Relaxed structures: LaPtGe2

In LaPtGe2, a fraction x of the Pt atoms was replaced by Au. Every composition used one cell of 16 atoms with 4 of these sites, and the atoms and the lattice relaxed.

LaPtGe2 (P21/m), relaxed in r2SCAN (VASP):
{"group": "P2_1/m", "cell": {"a": 4.43, "b": 4.432, "c": 8.897, "beta": 104.42}, "sites": [["Ge", "2e", 0.2503, 0.25, 0.4999], ["Ge", "2e", 0.4632, 0.75, 0.9275], ["La", "2e", 0.1083, 0.75, 0.217], ["Pt", "2e", 0.3199, 0.75, 0.6403]]}

LaPtGe2 (P21/m), relaxed in PBEsol (VASP):
{"group": "P2_1/m", "cell": {"a": 4.378, "b": 4.406, "c": 8.837, "beta": 104.33}, "sites": [["Ge", "2e", 0.2503, 0.25, 0.5003], ["Ge", "2e", 0.463, 0.75, 0.9284], ["La", "2e", 0.1086, 0.75, 0.2171], ["Pt", "2e", 0.3208, 0.75, 0.6419]]}

La4Pt3AuGe8 (Cm), relaxed in PBEsol (VASP):
{"group": "Cm", "cell": {"a": 8.78, "b": 8.84, "c": 8.901, "beta": 104.28}, "sites": [["Au", "2a", 0.2884, 0.5, 0.6505], ["Ge", "2a", 0.004, 0, 0.4957], ["Ge", "2a", 0.3564, 0.5, 0.9381], ["Ge", "2a", 0.3572, 0, 0.9291], ["Ge", "2a", 0.4942, 0, 0.4974], ["Ge", "4b", 0.2493, 0.2452, 0.497], ["Ge", "4b", 0.3945, 0.2476, 0.0724], ["La", "2a", 0.1781, 0, 0.213], ["La", "2a", 0.1792, 0.5, 0.2169], ["La", "4b", 0.0704, 0.2503, 0.7811], ["Pt", "2a", 0.2859, 0, 0.6461], ["Pt", "4b", 0.4641, 0.2494, 0.3561]]}

La2PtAuGe4 (P-1), relaxed in PBEsol (VASP):
{"group": "P-1", "cell": {"a": 6.25, "b": 6.251, "c": 8.936, "alpha": 99.97, "beta": 100.0, "gamma": 90.68}, "sites": [["Au", "2i", 0.2118, 0.9611, 0.3498], ["Ge", "2i", 0.0005, 0.7408, 0.5021], ["Ge", "2i", 0.1464, 0.8913, 0.0626], ["Ge", "2i", 0.3593, 0.604, 0.928], ["Ge", "2i", 0.4998, 0.7408, 0.4999], ["La", "2i", 0.1787, 0.4285, 0.2134], ["La", "2i", 0.3214, 0.0699, 0.7837], ["Pt", "2i", 0.2868, 0.5347, 0.6456]]}

La4PtAu3Ge8 (Cm), relaxed in PBEsol (VASP):
{"group": "Cm", "cell": {"a": 8.834, "b": 8.85, "c": 9.014, "beta": 104.42}, "sites": [["Au", "2a", 0.2079, 0, 0.3483], ["Au", "4b", 0.0423, 0.2503, 0.654], ["Ge", "2a", 0.002, 0.5, 0.4957], ["Ge", "2a", 0.1644, 0, 0.0625], ["Ge", "2a", 0.1671, 0.5, 0.0734], ["Ge", "2a", 0.493, 0.5, 0.4969], ["Ge", "4b", 0.0851, 0.2527, 0.9379], ["Ge", "4b", 0.2505, 0.2543, 0.4965], ["La", "2a", 0.3214, 0, 0.7847], ["La", "2a", 0.3221, 0.5, 0.7885], ["La", "4b", 0.4276, 0.249, 0.2093], ["Pt", "2a", 0.2112, 0.5, 0.3545]]}

LaAuGe2 (P21/m), relaxed in r2SCAN (VASP):
{"group": "P2_1/m", "cell": {"a": 4.525, "b": 4.411, "c": 9.165, "beta": 103.69}, "sites": [["Au", "2e", 0.3245, 0.75, 0.655], ["Ge", "2e", 0.2438, 0.25, 0.4957], ["Ge", "2e", 0.4746, 0.25, 0.0638], ["La", "2e", 0.1013, 0.75, 0.2079]]}

LaAuGe2 (P21/m), relaxed in PBEsol (VASP):
{"group": "P2_1/m", "cell": {"a": 4.445, "b": 4.37, "c": 9.148, "beta": 103.49}, "sites": [["Au", "2e", 0.325, 0.75, 0.6577], ["Ge", "2e", 0.2461, 0.25, 0.4965], ["Ge", "2e", 0.4721, 0.25, 0.0634], ["La", "2e", 0.1011, 0.75, 0.2076]]}
